Relaxed structures: SrHfS3

In SrHfS3, every Sr atom was replaced by Ca or Ba. Each began in the structure of SrHfS3, and the atoms and the lattice relaxed within its symmetry.

CaHfS3 (P3m1), held on the lattice of SrHfS3, relaxed in PBEsol (GPAW):
{"group": "P3m1", "cell": {"a": 4.375, "c": 6.864}, "sites": [["Ca", "1a", 0, 0, 0.1994], ["Hf", "1b", "1/3", "2/3", 0.742], ["S", "1a", 0, 0, 0.7181], ["S", "1b", "1/3", "2/3", 0.385], ["S", "1c", "2/3", "1/3", 0.9555]]}
